Relaxed structures: C2H5F6N2Sb

In C2H5F6N2Sb, every Sb atom was replaced by As or Bi. Each began in the structure of C2H5F6N2Sb, and the atoms and the lattice relaxed within its symmetry.

C2H5F6N2Sb (P21/c), relaxed in r2SCAN+D3(BJ) (our DFT code):
{"group": "P2_1/c", "cell": {"a": 7.563, "b": 9.301, "c": 9.947, "beta": 98.44}, "sites": [["C", "4e", 0.2569, 0.2163, 0.7979], ["C", "4e", 0.3017, 0.1455, 0.6776], ["F", "4e", 0.0158, 0.7495, 0.0077], ["F", "4e", 0.0682, 0.5848, 0.2955], ["F", "4e", 0.212, 0.5072, 0.5443], ["F", "4e", 0.2227, 0.6566, 0.8311], ["F", "4e", 0.3734, 0.7376, 0.0842], ["F", "4e", 0.4208, 0.6018, 0.3706], ["H", "4e", 0.1148, 0.2053, 0.8032], ["H", "4e", 0.2104, 0.071, 0.2346], ["H", "4e", 0.311, 0.0893, 0.3961], ["H", "4e", 0.3317, 0.1663, 0.8877], ["H", "4e", 0.4259, 0.1131, 0.2674], ["N", "4e", 0.3036, 0.1284, 0.2978], ["N", "4e", 0.3397, 0.0894, 0.583], ["Sb", "4e", 0.2179, 0.6774, 0.4402]]}

C2H5F6N2Sb (P21/c), relaxed in rVV10 (our DFT code):
{"group": "P2_1/c", "cell": {"a": 7.62, "b": 9.356, "c": 10.048, "beta": 97.66}, "sites": [["C", "4e", 0.2554, 0.2144, 0.7972], ["C", "4e", 0.297, 0.1444, 0.6756], ["F", "4e", 0.0163, 0.7465, 0.0094], ["F", "4e", 0.0676, 0.5842, 0.2945], ["F", "4e", 0.2118, 0.5047, 0.5441], ["F", "4e", 0.2267, 0.6554, 0.8281], ["F", "4e", 0.3774, 0.737, 0.0828], ["F", "4e", 0.424, 0.5985, 0.3672], ["H", "4e", 0.1144, 0.2029, 0.8064], ["H", "4e", 0.2056, 0.0723, 0.2359], ["H", "4e", 0.309, 0.0908, 0.3954], ["H", "4e", 0.3328, 0.1646, 0.8848], ["H", "4e", 0.4219, 0.113, 0.2635], ["N", "4e", 0.3006, 0.1295, 0.2969], ["N", "4e", 0.3329, 0.0891, 0.5797], ["Sb", "4e", 0.2195, 0.6774, 0.4394]]}

C2H5F6N2Sb (P21/c), relaxed in r2SCAN+D4 (our DFT code):
{"group": "P2_1/c", "cell": {"a": 7.579, "b": 9.313, "c": 9.957, "beta": 98.54}, "sites": [["C", "4e", 0.2576, 0.2175, 0.7985], ["C", "4e", 0.3025, 0.1466, 0.6785], ["F", "4e", 0.0158, 0.7496, 0.5079], ["F", "4e", 0.0674, 0.5843, 0.2958], ["F", "4e", 0.213, 0.5071, 0.5444], ["F", "4e", 0.221, 0.6571, 0.831], ["F", "4e", 0.3727, 0.7375, 0.0838], ["F", "4e", 0.4196, 0.602, 0.3701], ["H", "4e", 0.1156, 0.2069, 0.8031], ["H", "4e", 0.2124, 0.0699, 0.2352], ["H", "4e", 0.3118, 0.0887, 0.3969], ["H", "4e", 0.3315, 0.1673, 0.8884], ["H", "4e", 0.4274, 0.1126, 0.269], ["N", "4e", 0.3049, 0.1276, 0.2987], ["N", "4e", 0.3406, 0.0906, 0.584], ["Sb", "4e", 0.2173, 0.677, 0.4401]]}

C2H5F6N2Sb (P21/c), relaxed in HSE06+D3 (VASP):
{"group": "P2_1/c", "cell": {"a": 7.726, "b": 9.37, "c": 10.173, "beta": 96.39}, "sites": [["C", "4e", 0.2536, 0.2154, 0.7898], ["C", "4e", 0.2852, 0.1491, 0.6658], ["F", "4e", 0.039, 0.748, 0.5268], ["F", "4e", 0.0651, 0.5898, 0.3094], ["F", "4e", 0.2247, 0.6566, 0.8367], ["F", "4e", 0.2279, 0.5041, 0.5397], ["F", "4e", 0.3903, 0.7442, 0.0719], ["F", "4e", 0.411, 0.6013, 0.3532], ["H", "4e", 0.1176, 0.2021, 0.8062], ["H", "4e", 0.2056, 0.074, 0.2318], ["H", "4e", 0.3005, 0.0938, 0.3874], ["H", "4e", 0.3347, 0.1636, 0.8702], ["H", "4e", 0.416, 0.1132, 0.2588], ["N", "4e", 0.2966, 0.1309, 0.291], ["N", "4e", 0.3117, 0.0962, 0.5682], ["Sb", "4e", 0.2251, 0.6765, 0.4413]]}

C2H5F6N2Sb (P21/c), relaxed in LDA (CP2K):
{"group": "P2_1/c", "cell": {"a": 7.329, "b": 9.247, "c": 9.573, "beta": 99.1}, "sites": [["C", "4e", 0.2653, 0.2155, 0.8075], ["C", "4e", 0.3162, 0.1434, 0.6868], ["F", "4e", 0.0123, 0.2493, 0.0095], ["F", "4e", 0.0661, 0.5735, 0.2802], ["F", "4e", 0.207, 0.5088, 0.548], ["F", "4e", 0.2088, 0.658, 0.8118], ["F", "4e", 0.3591, 0.7237, 0.0854], ["F", "4e", 0.4322, 0.6043, 0.3746], ["H", "4e", 0.1173, 0.1981, 0.812], ["H", "4e", 0.1946, 0.0712, 0.25], ["H", "4e", 0.3301, 0.0907, 0.4131], ["H", "4e", 0.3431, 0.1665, 0.9043], ["H", "4e", 0.4234, 0.1073, 0.2614], ["N", "4e", 0.3051, 0.1285, 0.3061], ["N", "4e", 0.3625, 0.0867, 0.5906], ["Sb", "4e", 0.2092, 0.6784, 0.4338]]}

C2H5F6N2As (P21/c), relaxed in rVV10 (our DFT code):
{"group": "P2_1/c", "cell": {"a": 7.392, "b": 9.278, "c": 9.83, "beta": 100.08}, "sites": [["As", "4e", 0.2141, 0.6752, 0.4355], ["C", "4e", 0.2589, 0.2207, 0.8051], ["C", "4e", 0.3025, 0.145, 0.6851], ["F", "4e", 0.0129, 0.7358, 0.4924], ["F", "4e", 0.0766, 0.5781, 0.2973], ["F", "4e", 0.2078, 0.6708, 0.8271], ["F", "4e", 0.2214, 0.5183, 0.5409], ["F", "4e", 0.3545, 0.7324, 0.0725], ["F", "4e", 0.4167, 0.6121, 0.3763], ["H", "4e", 0.1121, 0.2115, 0.8089], ["H", "4e", 0.2126, 0.0656, 0.2329], ["H", "4e", 0.317, 0.0801, 0.4008], ["H", "4e", 0.3374, 0.1727, 0.8991], ["H", "4e", 0.4361, 0.1092, 0.2725], ["N", "4e", 0.309, 0.1225, 0.3011], ["N", "4e", 0.3415, 0.0857, 0.5906]]}

C2H5F6N2As (P21/c), relaxed in r2SCAN+D4 (our DFT code):
{"group": "P2_1/c", "cell": {"a": 7.357, "b": 9.221, "c": 9.755, "beta": 100.77}, "sites": [["As", "4e", 0.2146, 0.6749, 0.4359], ["C", "4e", 0.2596, 0.2222, 0.8049], ["C", "4e", 0.3051, 0.1461, 0.6859], ["F", "4e", 0.0171, 0.7341, 0.4913], ["F", "4e", 0.0779, 0.5799, 0.2991], ["F", "4e", 0.2082, 0.6733, 0.8297], ["F", "4e", 0.2217, 0.5207, 0.5397], ["F", "4e", 0.3535, 0.7348, 0.0722], ["F", "4e", 0.4125, 0.613, 0.3785], ["H", "4e", 0.1124, 0.213, 0.8059], ["H", "4e", 0.2147, 0.0652, 0.2316], ["H", "4e", 0.3181, 0.079, 0.4003], ["H", "4e", 0.3364, 0.1742, 0.9004], ["H", "4e", 0.4373, 0.109, 0.2743], ["N", "4e", 0.3102, 0.1218, 0.301], ["N", "4e", 0.3449, 0.087, 0.5922]]}

C2H5F6N2As (P21/c), relaxed in HSE06+D3 (VASP):
{"group": "P2_1/c", "cell": {"a": 7.459, "b": 9.259, "c": 9.874, "beta": 99.11}, "sites": [["As", "4e", 0.2193, 0.6752, 0.4381], ["C", "4e", 0.2568, 0.221, 0.7982], ["C", "4e", 0.2957, 0.1471, 0.6767], ["F", "4e", 0.0302, 0.7369, 0.5017], ["F", "4e", 0.0792, 0.5855, 0.3058], ["F", "4e", 0.216, 0.6721, 0.8356], ["F", "4e", 0.2245, 0.5195, 0.5379], ["F", "4e", 0.3626, 0.7399, 0.0695], ["F", "4e", 0.4094, 0.6104, 0.3725], ["H", "4e", 0.1131, 0.2113, 0.8055], ["H", "4e", 0.2133, 0.0669, 0.2299], ["H", "4e", 0.3138, 0.0834, 0.3943], ["H", "4e", 0.3352, 0.1708, 0.8884], ["H", "4e", 0.4312, 0.111, 0.2663], ["N", "4e", 0.3066, 0.1244, 0.2957], ["N", "4e", 0.3296, 0.0894, 0.581]]}

C2H5F6N2Bi (P21/c), relaxed in rVV10 (our DFT code):
{"group": "P2_1/c", "cell": {"a": 7.734, "b": 9.431, "c": 10.171, "beta": 96.42}, "sites": [["Bi", "4e", 0.2211, 0.6795, 0.4407], ["C", "4e", 0.2562, 0.2087, 0.7934], ["C", "4e", 0.2962, 0.1432, 0.6705], ["F", "4e", 0.0098, 0.7364, 0.0145], ["F", "4e", 0.0651, 0.5849, 0.2884], ["F", "4e", 0.2044, 0.0041, 0.0459], ["F", "4e", 0.2348, 0.6458, 0.824], ["F", "4e", 0.3856, 0.7353, 0.0904], ["F", "4e", 0.434, 0.5917, 0.3648], ["H", "4e", 0.119, 0.193, 0.8071], ["H", "4e", 0.1959, 0.0801, 0.2393], ["H", "4e", 0.305, 0.0988, 0.3925], ["H", "4e", 0.3367, 0.1596, 0.8766], ["H", "4e", 0.4103, 0.1143, 0.2564], ["N", "4e", 0.2942, 0.1353, 0.2945], ["N", "4e", 0.3305, 0.0914, 0.5735]]}

C2H5F6N2Bi (P21/c), relaxed in r2SCAN+D4 (our DFT code):
{"group": "P2_1/c", "cell": {"a": 7.683, "b": 9.422, "c": 10.025, "beta": 97.91}, "sites": [["Bi", "4e", 0.2159, 0.6786, 0.4402], ["C", "4e", 0.2607, 0.2145, 0.7975], ["C", "4e", 0.3073, 0.147, 0.6774], ["F", "4e", 0.0044, 0.7429, 0.0091], ["F", "4e", 0.0631, 0.5827, 0.2874], ["F", "4e", 0.2059, 0.0002, 0.047], ["F", "4e", 0.2226, 0.6486, 0.8254], ["F", "4e", 0.3762, 0.7345, 0.0919], ["F", "4e", 0.4284, 0.5975, 0.369], ["H", "4e", 0.1212, 0.2008, 0.8032], ["H", "4e", 0.2062, 0.0751, 0.2405], ["H", "4e", 0.3133, 0.0948, 0.3973], ["H", "4e", 0.335, 0.1653, 0.8858], ["H", "4e", 0.4198, 0.1127, 0.2642], ["N", "4e", 0.3023, 0.1313, 0.2989], ["N", "4e", 0.346, 0.0938, 0.5826]]}

C2H5F6N2Bi (P21/c), relaxed in HSE06+D3 (VASP):
{"group": "P2_1/c", "cell": {"a": 7.838, "b": 9.439, "c": 10.366, "beta": 94.53}, "sites": [["Bi", "4e", 0.2299, 0.6787, 0.4425], ["C", "4e", 0.2524, 0.2102, 0.786], ["C", "4e", 0.2784, 0.1496, 0.6605], ["F", "4e", 0.0396, 0.7424, 0.0355], ["F", "4e", 0.0624, 0.5928, 0.3083], ["F", "4e", 0.2251, 0.0032, 0.0407], ["F", "4e", 0.2365, 0.648, 0.8334], ["F", "4e", 0.4031, 0.7437, 0.0742], ["F", "4e", 0.4203, 0.5947, 0.3471], ["H", "4e", 0.1214, 0.1919, 0.81], ["H", "4e", 0.1936, 0.0813, 0.2356], ["H", "4e", 0.2906, 0.1019, 0.3846], ["H", "4e", 0.3394, 0.1591, 0.8587], ["H", "4e", 0.4027, 0.1132, 0.2538], ["N", "4e", 0.287, 0.136, 0.2892], ["N", "4e", 0.3004, 0.1008, 0.5616]]}

C2H5F6N2Bi (P21/c), relaxed in LDA (CP2K):
{"group": "P2_1/c", "cell": {"a": 7.397, "b": 9.348, "c": 9.57, "beta": 98.61}, "sites": [["Bi", "4e", 0.208, 0.6798, 0.4337], ["C", "4e", 0.2682, 0.2137, 0.8091], ["C", "4e", 0.3232, 0.1445, 0.6887], ["F", "4e", 0.025, 0.245, 0.5101], ["F", "4e", 0.0633, 0.5707, 0.2705], ["F", "4e", 0.2009, 0.5012, 0.5502], ["F", "4e", 0.2067, 0.65, 0.8052], ["F", "4e", 0.3619, 0.7188, 0.0936], ["F", "4e", 0.4431, 0.6008, 0.3753], ["H", "4e", 0.1222, 0.1925, 0.8128], ["H", "4e", 0.1857, 0.0761, 0.2599], ["H", "4e", 0.3337, 0.095, 0.4154], ["H", "4e", 0.3451, 0.1661, 0.9059], ["H", "4e", 0.4118, 0.1056, 0.2566], ["N", "4e", 0.3013, 0.1309, 0.3085], ["N", "4e", 0.372, 0.0897, 0.5927]]}

C2H5F6N2Bi (P21/c), held on the lattice of C2H5F6N2Sb, relaxed in r2SCAN+D3(BJ) (our DFT code):
{"group": "P2_1/c", "cell": {"a": 7.561, "b": 9.321, "c": 9.914, "beta": 98.9}, "sites": [["Bi", "4e", 0.212, 0.6806, 0.4406], ["C", "4e", 0.2641, 0.2113, 0.8022], ["C", "4e", 0.3167, 0.143, 0.6834], ["F", "4e", 0.0082, 0.2412, 0.4988], ["F", "4e", 0.0649, 0.58, 0.282], ["F", "4e", 0.2013, 0.5009, 0.5494], ["F", "4e", 0.2161, 0.6457, 0.8234], ["F", "4e", 0.3675, 0.7288, 0.0984], ["F", "4e", 0.4341, 0.6018, 0.3776], ["H", "4e", 0.1218, 0.1952, 0.8036], ["H", "4e", 0.2001, 0.0768, 0.2465], ["H", "4e", 0.3202, 0.0952, 0.4026], ["H", "4e", 0.338, 0.1633, 0.8941], ["H", "4e", 0.4184, 0.1114, 0.2645], ["N", "4e", 0.3027, 0.1323, 0.3028], ["N", "4e", 0.361, 0.0901, 0.5894]]}

C2H5F6N2Bi (P21/c), held on the lattice of C2H5F6N2Sb, relaxed in rVV10 (our DFT code):
{"group": "P2_1/c", "cell": {"a": 7.62, "b": 9.357, "c": 10.048, "beta": 97.66}, "sites": [["Bi", "4e", 0.2154, 0.6811, 0.4403], ["C", "4e", 0.2614, 0.2075, 0.7993], ["C", "4e", 0.3089, 0.1406, 0.6781], ["F", "4e", 0.0056, 0.2361, 0.4956], ["F", "4e", 0.0662, 0.5808, 0.2815], ["F", "4e", 0.1996, 0.0025, 0.0483], ["F", "4e", 0.2252, 0.6438, 0.821], ["F", "4e", 0.3734, 0.7287, 0.0971], ["F", "4e", 0.4393, 0.5973, 0.3742], ["H", "4e", 0.1209, 0.1904, 0.807], ["H", "4e", 0.1931, 0.0801, 0.2467], ["H", "4e", 0.3158, 0.0981, 0.3992], ["H", "4e", 0.3398, 0.1595, 0.8874], ["H", "4e", 0.4116, 0.1124, 0.2579], ["N", "4e", 0.2977, 0.135, 0.2998], ["N", "4e", 0.3494, 0.0887, 0.5822]]}

C2H5F6N2Bi (P21/c), held on the lattice of C2H5F6N2Sb, relaxed in r2SCAN+D4 (our DFT code):
{"group": "P2_1/c", "cell": {"a": 7.576, "b": 9.335, "c": 9.926, "beta": 98.88}, "sites": [["Bi", "4e", 0.2122, 0.6802, 0.4403], ["C", "4e", 0.2639, 0.2119, 0.8017], ["C", "4e", 0.3157, 0.1436, 0.6827], ["F", "4e", 0.007, 0.2416, 0.4983], ["F", "4e", 0.0644, 0.5801, 0.2823], ["F", "4e", 0.2018, 0.5008, 0.549], ["F", "4e", 0.2166, 0.6462, 0.8234], ["F", "4e", 0.3682, 0.7295, 0.0977], ["F", "4e", 0.4333, 0.6013, 0.3767], ["H", "4e", 0.1219, 0.1963, 0.8034], ["H", "4e", 0.2015, 0.0764, 0.2454], ["H", "4e", 0.3195, 0.0951, 0.402], ["H", "4e", 0.3379, 0.1638, 0.8932], ["H", "4e", 0.4193, 0.1116, 0.2649], ["N", "4e", 0.3031, 0.1321, 0.3024], ["N", "4e", 0.3594, 0.0906, 0.5887]]}

C2H5F6N2Bi (P21/c), held on the lattice of C2H5F6N2Sb, relaxed in HSE06+D3 (VASP):
{"group": "P2_1/c", "cell": {"a": 7.747, "b": 9.36, "c": 10.141, "beta": 96.86}, "sites": [["Bi", "4e", 0.2226, 0.6792, 0.4411], ["C", "4e", 0.2566, 0.2106, 0.7912], ["C", "4e", 0.2949, 0.1455, 0.6683], ["F", "4e", 0.0207, 0.7418, 0.0203], ["F", "4e", 0.064, 0.5855, 0.2957], ["F", "4e", 0.2152, 0.0018, 0.0442], ["F", "4e", 0.2277, 0.6478, 0.8275], ["F", "4e", 0.3885, 0.7372, 0.085], ["F", "4e", 0.4261, 0.5972, 0.3603], ["H", "4e", 0.1206, 0.194, 0.8041], ["H", "4e", 0.1971, 0.0788, 0.2391], ["H", "4e", 0.3051, 0.0994, 0.3912], ["H", "4e", 0.3365, 0.1601, 0.8736], ["H", "4e", 0.4089, 0.113, 0.2565], ["N", "4e", 0.2942, 0.1348, 0.2936], ["N", "4e", 0.327, 0.094, 0.5713]]}

C2H5F6N2Bi (P21/c), held on the lattice of C2H5F6N2Sb, relaxed in LDA (CP2K):
{"group": "P2_1/c", "cell": {"a": 7.339, "b": 9.226, "c": 9.604, "beta": 98.84}, "sites": [["Bi", "4e", 0.2078, 0.6807, 0.4352], ["C", "4e", 0.2683, 0.2117, 0.8091], ["C", "4e", 0.3252, 0.1431, 0.6891], ["F", "4e", 0.0263, 0.2409, 0.5101], ["F", "4e", 0.0635, 0.5694, 0.2719], ["F", "4e", 0.1997, 0.5003, 0.5515], ["F", "4e", 0.2063, 0.6492, 0.8043], ["F", "4e", 0.3614, 0.7157, 0.0949], ["F", "4e", 0.4448, 0.6004, 0.3781], ["H", "4e", 0.121, 0.1895, 0.8111], ["H", "4e", 0.183, 0.0755, 0.2631], ["H", "4e", 0.3364, 0.0953, 0.4162], ["H", "4e", 0.345, 0.163, 0.9059], ["H", "4e", 0.4101, 0.1042, 0.2563], ["N", "4e", 0.301, 0.1309, 0.3095], ["N", "4e", 0.3758, 0.0898, 0.593]]}
